Relaxed structures: PdNiGeSi

Biaxial strain was applied to PdNiGeSi in the (100) plane. Positive strain is tensile. Indices refer to the conventional cell of the ordered crystal (P4mm). The atoms and the rest of the lattice relaxed, so that the only stress is the imposed one.

PdNiGeSi (P4mm), relaxed in PBEsol (VASP):
{"group": "P4mm", "cell": {"a": 3.302, "c": 4.929}, "sites": [["Ge", "1a", 0, 0, 0.1484], ["Ni", "1a", 0, 0, 0.6695], ["Pd", "1b", 0.5, 0.5, 0.3504], ["Si", "1b", 0.5, 0.5, 0.8317]]}

PdNiGeSi (P4mm), relaxed in PBE (CP2K):
{"group": "P4mm", "cell": {"a": 3.355, "c": 5.005}, "sites": [["Ge", "1a", 0, 0, 0.1479], ["Ni", "1a", 0, 0, 0.6718], ["Pd", "1b", 0.5, 0.5, 0.3501], ["Si", "1b", 0.5, 0.5, 0.8302]]}

PdNiGeSi (P4mm), -1.6% biaxial strain in the (100) plane, relaxed in PBEsol (VASP):
{"group": "Pmm2", "cell": {"a": 3.249, "b": 3.385, "c": 4.851}, "sites": [["Ge", "1a", 0, 0, 0.8507], ["Ni", "1a", 0, 0, 0.3337], ["Pd", "1d", 0.5, 0.5, 0.6495], ["Si", "1d", 0.5, 0.5, 0.1661]]}

PdNiGeSi (P4mm), -1.6% biaxial strain in the (100) plane, relaxed in PBE (CP2K):
{"group": "Pmm2", "cell": {"a": 3.3, "b": 3.441, "c": 4.927}, "sites": [["Ge", "1a", 0, 0, 0.8511], ["Ni", "1a", 0, 0, 0.3315], ["Pd", "1d", 0.5, 0.5, 0.6499], ["Si", "1d", 0.5, 0.5, 0.1675]]}

PdNiGeSi (P4mm), -0.8% biaxial strain in the (100) plane, relaxed in PBEsol (VASP):
{"group": "Pmm2", "cell": {"a": 3.276, "b": 3.349, "c": 4.89}, "sites": [["Ge", "1a", 0, 0, 0.851], ["Ni", "1a", 0, 0, 0.3322], ["Pd", "1d", 0.5, 0.5, 0.6496], ["Si", "1d", 0.5, 0.5, 0.1671]]}

PdNiGeSi (P4mm), -0.8% biaxial strain in the (100) plane, relaxed in PBE (CP2K):
{"group": "Pmm2", "cell": {"a": 3.327, "b": 3.401, "c": 4.967}, "sites": [["Ge", "1a", 0, 0, 0.8515], ["Ni", "1a", 0, 0, 0.3299], ["Pd", "1d", 0.5, 0.5, 0.6499], ["Si", "1d", 0.5, 0.5, 0.1686]]}

PdNiGeSi (P4mm), +0.8% biaxial strain in the (100) plane, relaxed in PBEsol (VASP):
{"group": "Pmm2", "cell": {"a": 3.253, "b": 3.328, "c": 4.969}, "sites": [["Ge", "1a", 0, 0, 0.1478], ["Ni", "1a", 0, 0, 0.6711], ["Pd", "1d", 0.5, 0.5, 0.3507], ["Si", "1d", 0.5, 0.5, 0.8305]]}

PdNiGeSi (P4mm), +1.6% biaxial strain in the (100) plane, relaxed in PBEsol (VASP):
{"group": "Pmm2", "cell": {"a": 3.208, "b": 3.355, "c": 5.009}, "sites": [["Ge", "1a", 0, 0, 0.1471], ["Ni", "1a", 0, 0, 0.6725], ["Pd", "1d", 0.5, 0.5, 0.3511], ["Si", "1d", 0.5, 0.5, 0.8293]]}

PdNiGeSi (P4mm), +1.6% biaxial strain in the (100) plane, relaxed in PBE (CP2K):
{"group": "Pmm2", "cell": {"a": 3.259, "b": 3.407, "c": 5.088}, "sites": [["Ge", "1a", 0, 0, 0.1465], ["Ni", "1a", 0, 0, 0.6752], ["Pd", "1d", 0.5, 0.5, 0.3509], ["Si", "1d", 0.5, 0.5, 0.8274]]}

PdNiGeSi (P4mm), +1.6% biaxial strain in the (100) plane, other dimensions held, relaxed in PBEsol (VASP):
{"group": "Pmm2", "cell": {"a": 3.302, "b": 3.355, "c": 5.009}, "sites": [["Ge", "1a", 0, 0, 0.1494], ["Ni", "1a", 0, 0, 0.6726], ["Pd", "1d", 0.5, 0.5, 0.3492], ["Si", "1d", 0.5, 0.5, 0.8288]]}
